Relaxed structures: Ti5Al2C3

The amount of Nb in Ti5Al2C3 was varied, by putting it in place of one Ti atom (site 1 of 3) in cells of 30 and 10 atoms. In each cell the atoms and the lattice relaxed.

Ti5Al2C3 (R-3m), relaxed in SCAN (VASP):
{"group": "R-3m", "cell": {"a": 3.064, "c": 48.3}, "sites": [["Al", "6c", 0, 0, 0.4039], ["C", "3a", 0, 0, 0], ["C", "6c", 0, 0, 0.1399], ["Ti", "3b", 0, 0, 0.5], ["Ti", "6c", 0, 0, 0.2157], ["Ti", "6c", 0, 0, 0.3096]]}

Nb substituting for Ti (site 1 of 3) in Ti5Al2C3 (R-3m), 6.67% Nb, relaxed in PBE (Quantum ESPRESSO):
{"group": "C2/m", "cell": {"a": 5.339, "b": 9.247, "c": 16.28, "beta": 96.29}, "sites": [["Al", "4i", 0.0963, 0.5, 0.7887], ["Al", "8j", 0.0963, 0.1667, 0.7888], ["C", "2a", 0, 0, 0], ["C", "4g", 0, 0.3333, 0], ["C", "4i", 0.1368, 0, 0.4189], ["C", "8j", 0.1409, 0.332, 0.4189], ["Nb", "2d", 0, 0.5, 0.5], ["Ti", "4h", 0, 0.1667, 0.5], ["Ti", "4i", 0.1903, 0.5, 0.0707], ["Ti", "4i", 0.215, 0, 0.6475], ["Ti", "8j", 0.1903, 0.1667, 0.0706], ["Ti", "8j", 0.2165, 0.3329, 0.6475]]}

Nb substituting for Ti (site 1 of 3) in Ti5Al2C3 (R-3m), 6.67% Nb, relaxed in SCAN (VASP):
{"group": "C2/m", "cell": {"a": 5.328, "b": 9.22, "c": 16.205, "beta": 96.27}, "sites": [["Al", "4i", 0.0962, 0.5, 0.789], ["Al", "8j", 0.0962, 0.1667, 0.789], ["C", "2a", 0, 0, 0], ["C", "4g", 0, 0.3333, 0], ["C", "4i", 0.1359, 0, 0.4184], ["C", "8j", 0.1415, 0.3315, 0.4184], ["Nb", "2d", 0, 0.5, 0.5], ["Ti", "4h", 0, 0.1667, 0.5], ["Ti", "4i", 0.1901, 0.5, 0.071], ["Ti", "4i", 0.2152, 0, 0.6484], ["Ti", "8j", 0.1901, 0.1667, 0.071], ["Ti", "8j", 0.216, 0.3332, 0.6484]]}

Nb substituting for Ti (site 1 of 3) in Ti5Al2C3 (R-3m), 20% Nb, relaxed in PBE (Quantum ESPRESSO):
10
Lattice="-1.5475 2.6804 0 1.5475 2.6804 0 -1.5475 -0.8935 -16.237" pbc="T T T"
Ti -1.548 2.68 -15.096
Al -1.548 0.893 -12.825
Ti -1.548 2.68 -10.549
C 0 1.787 -9.482
Nb -1.548 0.893 -8.119
C -1.548 2.68 -6.755
Ti 0 1.787 -5.688
Al 0 3.574 -3.412
Ti 0 1.787 -1.141
C 0 0 0

Nb substituting for Ti (site 1 of 3) in Ti5Al2C3 (R-3m), 20% Nb, relaxed in SCAN (VASP):
10
Lattice="-1.5439 2.6742 0 1.5439 2.6742 0 -1.5439 -0.8914 -16.1862" pbc="T T T"
Ti -1.544 2.674 -15.041
Al -1.544 0.891 -12.792
Ti -1.544 2.674 -10.535
C 0 1.783 -9.472
Nb -1.544 0.891 -8.093
C -1.544 2.674 -6.714
Ti 0 1.783 -5.651
Al 0 3.566 -3.394
Ti 0 1.783 -1.146
C 0 0 0
